Crystal record: Zn2AgB (R3m)

Zn2AgB was built from Pd2AgB (R3m) by replacing Pd by Zn.

Method
We optimised the atoms and lattice with plane-wave r2SCAN, keeping the symmetry. For comparison we relaxed it with PBEsol.

Computing times, on virtual CPUs of a shared AMD EPYC server
Method | k-points | One run
r2SCAN | 14×14×14 | 82 s on 1 CPU
PBEsol | 14×14×14 | 53 s on 1 CPU
r2SCAN+SOC | 14×14×14 | 2.9 min on 2 CPUs
HSE06 | 11×11×11 | 50 s on 6 CPUs
HISS | 11×11×11 | 49 s on 6 CPUs
One run is the wall time to compute the 4-atom cell from scratch, at fixed geometry with those k-points, plus any analysis of its bands, orbitals and charges, which differs between methods.

A machine-learned potential finds that this structure, once disturbed, distorts and gains at least 277 meV per atom. The plasma energy is the unscreened one, from the bands' slopes on the Fermi surface, which was sampled on a fine grid of its own, and not on the k-mesh. It is not the plasmon's energy, which is shifted by transitions between bands. Among metals that have been measured, Drude fits to optical data mostly come within 10% of such values for simple and noble metals. They are up to about 40% lower for transition metals and their compounds, and lower still for strongly correlated ones. The mean over directions is a root mean square. The product ρλ of resistivity and mean free path follows from the Fermi surface alone, which was sampled on a fine grid of its own, and not on the k-mesh. It assumes one mean free path λ for all electrons, and gives neither ρ nor λ by itself. The smaller it is, the less resistivity a thin film's or wire's surfaces add. As a guide to real films it is rough: among metals that have been measured, fits to resistivity against thickness match it for some, and are larger for most, at times tenfold. The mean over directions is a harmonic one, and can be far from the value in any one direction: here the values in the basal plane and along c differ by a factor of up to 1.5.

Structure
The crystal is trigonal (R3m). Its primitive cell in extended XYZ format, in Å:
4
Lattice="2.8686 0 0 -1.4343 -2.4842 0 0 1.6562 -7.5211" pbc="T T T"
B 1.434 0.828 -6.255
Zn 0 0 -0.246
Zn 0 0 -4.727
Ag 0 -1.656 -2.507

Stability
At 0 K, PBEsol finds no imaginary vibration at the zone centre, though the machine-learned potential PET-OMat-S finds it unstable, with imaginary vibration in a supercell of 64 atoms (down to 229i cm⁻¹). In r2SCAN it is unstable against its elements.

Properties
Property | r2SCAN | PBEsol
Formation energy (eV/atom) | 0.511 | 0.470
Volume per atom (Å³) | 13.40 | 13.00
Drude plasma energy (mean over directions), in eV | 7.72 | 7.40
Resistivity times mean free path, ρλ (mean over directions), in 10⁻¹⁶ Ω m² | 9.8 | 10.3

It has no band gap in r2SCAN. It has none in HSE06 or HISS either.